Relaxed structures: Ga5PAs3Sb

Films of Ga5PAs3Sb with (010) faces were cut to different thicknesses. Each has the bulk's composition, and bare surfaces. Indices refer to the conventional cell of the ordered crystal (Imm2). On the tetragonal axes of the simpler crystal in which P and As aren't told apart, (010) is of the type {100}. The in-plane lattice was held at the bulk's, and all atoms relaxed.

Ga5PAs3Sb (Imm2), relaxed in LDA (SIESTA):
{"group": "Imm2", "cell": {"a": 4.026, "b": 4.027, "c": 28.376}, "sites": [["As", "2b", 0, 0.5, 0.2478], ["As", "2b", 0, 0.5, 0.6493], ["As", "2b", 0, 0.5, 0.8464], ["Ga", "2a", 0, 0, 0.0087], ["Ga", "2a", 0, 0, 0.1985], ["Ga", "2a", 0, 0, 0.3957], ["Ga", "2a", 0, 0, 0.6001], ["Ga", "2a", 0, 0, 0.797], ["P", "2b", 0, 0.5, 0.0544], ["Sb", "2b", 0, 0.5, 0.4522]]}

The (010) surface of Ga5PAs3Sb (Imm2), 4.0 Å film, relaxed in r2SCAN (VASP):
20
Lattice="4.0447 0 0 0 28.5536 0 0 0 15.0201" pbc="T T F"
Sb 0 12.905 5.752
As 0 24.596 6.23
As 0 18.824 6.333
As 0 7.461 6.362
P 0 1.538 6.701
Ga 2.022 14.065 6.865
Ga 2.022 8.428 7.325
Ga 2.022 19.805 7.259
Ga 2.022 25.472 7.299
Ga 2.022 2.537 7.403
Ga 0 16.814 7.617
Ga 0 11.195 7.722
Ga 0 22.705 7.695
Ga 0 5.528 7.761
Ga 0 28.341 8.155
P 2.022 15.815 8.319
As 2.022 4.547 8.687
As 2.022 21.738 8.658
As 2.022 10.319 8.791
Sb 2.022 27.181 9.268

The (010) surface of Ga5PAs3Sb (Imm2), 4.0 Å film, relaxed in PBEsol (VASP):
20
Lattice="4.0393 0 0 0 28.4677 0 0 0 15.0201" pbc="T T F"
Sb 0 12.881 5.778
As 0 24.515 6.208
As 0 7.441 6.341
As 0 18.765 6.321
P 0 1.545 6.652
Ga 2.02 14.025 6.912
Ga 2.02 8.395 7.331
Ga 2.02 19.74 7.27
Ga 2.02 25.386 7.292
Ga 2.02 2.528 7.392
Ga 0 16.762 7.628
Ga 0 11.152 7.728
Ga 0 22.629 7.689
Ga 0 5.506 7.75
Ga 0 28.259 8.108
P 2.02 15.779 8.368
As 2.02 4.531 8.699
As 2.02 21.675 8.679
As 2.02 10.281 8.812
Sb 2.02 27.115 9.242

The (010) surface of Ga5PAs3Sb (Imm2), 4.0 Å film, relaxed in LDA (SIESTA):
20
Lattice="4.0265 0 0 0 28.3728 0 0 0 15.0201" pbc="T T F"
Sb 0 12.844 5.729
As 0 7.401 6.336
As 0 18.709 6.293
As 0 24.453 6.252
P 0 1.531 6.683
Ga 2.013 13.98 6.861
Ga 2.013 8.359 7.321
Ga 2.013 19.668 7.259
Ga 2.013 25.312 7.346
Ga 2.013 2.515 7.434
Ga 0 16.701 7.586
Ga 0 11.125 7.674
Ga 0 22.545 7.699
Ga 0 5.481 7.761
Ga 0 28.167 8.159
P 2.013 15.717 8.338
As 2.013 4.522 8.727
As 2.013 21.587 8.684
As 2.013 10.267 8.768
Sb 2.013 27.03 9.291

The (010) surface of Ga5PAs3Sb (Imm2), 6.1 Å film, relaxed in r2SCAN (VASP):
30
Lattice="4.0447 0 0 0 28.5536 0 0 0 17.0401" pbc="T T F"
Sb 0 12.883 6.094
As 0 7.149 6.284
As 0 18.447 6.285
As 0 24.066 6.278
P 0 1.589 6.391
Ga 2.022 25.316 6.817
Ga 2.022 2.722 6.883
Ga 2.022 8.367 6.882
Ga 2.022 14.257 6.897
Ga 2.022 19.665 6.878
Ga 0 0.484 8.52
As 2.022 4.558 8.52
Ga 0 6.013 8.52
As 2.022 10.197 8.52
Ga 0 11.662 8.52
P 2.022 15.954 8.52
Ga 0 17.304 8.52
As 2.022 21.493 8.52
Ga 0 22.948 8.52
Sb 2.022 27.355 8.52
Ga 2.022 14.257 10.143
Ga 2.022 2.722 10.157
Ga 2.022 8.367 10.158
Ga 2.022 19.665 10.162
Ga 2.022 25.316 10.223
P 0 1.589 10.649
As 0 7.149 10.756
As 0 18.447 10.755
As 0 24.066 10.762
Sb 0 12.883 10.947

The (010) surface of Ga5PAs3Sb (Imm2), 6.1 Å film, relaxed in PBEsol (VASP):
30
Lattice="4.0393 0 0 0 28.4677 0 0 0 17.0401" pbc="T T F"
Sb 0 12.84 6.091
As 0 7.122 6.276
As 0 18.375 6.277
As 0 23.983 6.274
P 0 1.574 6.383
Ga 2.02 25.23 6.843
Ga 2.02 2.707 6.898
Ga 2.02 8.343 6.895
Ga 2.02 14.209 6.911
Ga 2.02 19.594 6.893
Ga 0 0.505 8.52
As 2.02 4.556 8.52
Ga 0 6.016 8.52
As 2.02 10.185 8.52
Ga 0 11.655 8.52
P 2.02 15.916 8.52
Ga 0 17.265 8.52
As 2.02 21.434 8.52
Ga 0 22.892 8.52
Sb 2.02 27.284 8.52
Ga 2.02 2.707 10.142
Ga 2.02 8.343 10.145
Ga 2.02 14.209 10.129
Ga 2.02 19.594 10.147
Ga 2.02 25.23 10.197
P 0 1.574 10.657
As 0 7.122 10.764
As 0 18.375 10.763
As 0 23.983 10.766
Sb 0 12.84 10.949

The (010) surface of Ga5PAs3Sb (Imm2), 6.1 Å film, relaxed in LDA (SIESTA):
30
Lattice="4.0265 0 0 0 28.3728 0 0 0 17.0401" pbc="T T F"
Sb 0 12.795 6.104
As 0 7.089 6.282
As 0 18.309 6.282
As 0 23.903 6.278
P 0 1.553 6.382
Ga 2.013 25.158 6.841
Ga 2.013 2.695 6.901
Ga 2.013 8.317 6.894
Ga 2.013 14.169 6.908
Ga 2.013 19.534 6.892
Ga 0 0.502 8.52
As 2.013 4.536 8.52
Ga 0 5.994 8.52
As 2.013 10.151 8.52
Ga 0 11.621 8.52
P 2.013 15.867 8.52
Ga 0 17.212 8.52
As 2.013 21.366 8.52
Ga 0 22.824 8.52
Sb 2.013 27.196 8.52
Ga 2.013 2.695 10.139
Ga 2.013 8.317 10.146
Ga 2.013 14.169 10.132
Ga 2.013 19.534 10.148
Ga 2.013 25.158 10.199
P 0 1.553 10.658
As 0 7.089 10.758
As 0 18.309 10.758
As 0 23.903 10.762
Sb 0 12.795 10.936

The (010) surface of Ga5PAs3Sb (Imm2), 8.1 Å film, relaxed in r2SCAN (VASP):
40
Lattice="4.0447 0 0 0 28.5536 0 0 0 19.0602" pbc="T T F"
P 0 1.605 6.048
As 0 7.304 6.18
As 0 23.85 6.166
Sb 0 13.046 6.337
As 0 18.329 6.582
Ga 2.022 2.677 6.657
Ga 2.022 25.102 6.69
Ga 2.022 8.412 6.975
Ga 2.022 19.536 7.207
Ga 2.022 14.284 7.354
Ga 0 0.33 8.036
Ga 0 5.901 8.209
Sb 2.022 27.244 8.19
As 2.022 4.48 8.273
Ga 0 22.85 8.425
Ga 0 11.569 8.568
As 2.022 10.136 8.679
As 2.022 21.447 8.69
Ga 0 17.235 8.798
P 2.022 15.922 9.005
P 0 1.645 10.056
Ga 2.022 2.958 10.262
As 0 7.17 10.37
As 0 24.413 10.381
Ga 2.022 25.846 10.492
Ga 2.022 8.573 10.635
As 0 18.757 10.787
Sb 0 12.967 10.87
Ga 2.022 20.177 10.851
Ga 2.022 14.607 11.025
Ga 0 0.008 11.706
Ga 0 5.259 11.853
Ga 0 22.689 12.085
Ga 0 10.825 12.37
Ga 0 16.954 12.404
As 2.022 4.052 12.478
Sb 2.022 27.323 12.724
As 2.022 9.573 12.894
As 2.022 21.581 12.88
P 2.022 15.882 13.012

The (010) surface of Ga5PAs3Sb (Imm2), 8.1 Å film, relaxed in PBEsol (VASP):
40
Lattice="4.0393 0 0 0 28.4677 0 0 0 19.0602" pbc="T T F"
P 0 1.591 6.035
As 0 7.284 6.169
As 0 23.771 6.159
Sb 0 13.009 6.338
As 0 18.257 6.582
Ga 2.02 2.657 6.672
Ga 2.02 25.021 6.711
Ga 2.02 8.383 6.994
Ga 2.02 19.464 7.229
Ga 2.02 14.23 7.386
Ga 0 0.334 8.03
Ga 0 5.894 8.206
Sb 2.02 27.167 8.199
As 2.02 4.474 8.274
Ga 0 22.791 8.425
Ga 0 11.547 8.568
As 2.02 10.117 8.688
As 2.02 21.389 8.698
Ga 0 17.185 8.806
P 2.02 15.879 9.022
P 0 1.645 10.038
Ga 2.02 2.951 10.254
As 0 7.155 10.362
As 0 24.351 10.372
Ga 2.02 25.78 10.492
Ga 2.02 8.557 10.635
As 0 18.707 10.787
Sb 0 12.933 10.861
Ga 2.02 20.128 10.855
Ga 2.02 14.568 11.03
Ga 0 28.463 11.675
Ga 0 5.23 11.831
Ga 0 22.617 12.067
Ga 0 10.788 12.349
Ga 0 16.89 12.388
As 2.02 4.023 12.479
Sb 2.02 27.243 12.722
As 2.02 9.537 12.902
As 2.02 21.518 12.891
P 2.02 15.825 13.025

The (010) surface of Ga5PAs3Sb (Imm2), 8.1 Å film, relaxed in LDA (SIESTA):
40
Lattice="4.0265 0 0 0 28.3728 0 0 0 19.0602" pbc="T T F"
P 0 1.572 6.051
As 0 7.247 6.177
As 0 23.693 6.17
Sb 0 12.958 6.348
As 0 18.19 6.577
Ga 2.013 2.645 6.689
Ga 2.013 24.949 6.717
Ga 2.013 8.355 6.991
Ga 2.013 19.401 7.22
Ga 2.013 14.187 7.374
Ga 0 0.333 8.051
Ga 0 5.876 8.217
Sb 2.013 27.08 8.21
As 2.013 4.46 8.286
Ga 0 22.718 8.43
Ga 0 11.512 8.572
As 2.013 10.082 8.686
As 2.013 21.318 8.694
Ga 0 17.133 8.8
P 2.013 15.832 9.011
P 0 1.645 10.049
Ga 2.013 2.947 10.26
As 0 7.132 10.366
As 0 24.269 10.374
Ga 2.013 25.698 10.488
Ga 2.013 8.531 10.63
As 0 18.646 10.774
Ga 2.013 20.062 10.843
Sb 0 12.894 10.85
Ga 2.013 14.52 11.009
Ga 0 0.001 11.686
Ga 0 5.214 11.841
Ga 0 22.541 12.069
Ga 0 10.763 12.343
Ga 0 16.832 12.371
As 2.013 4.003 12.483
Sb 2.013 27.145 12.713
As 2.013 9.507 12.89
As 2.013 21.434 12.883
P 2.013 15.759 13.01
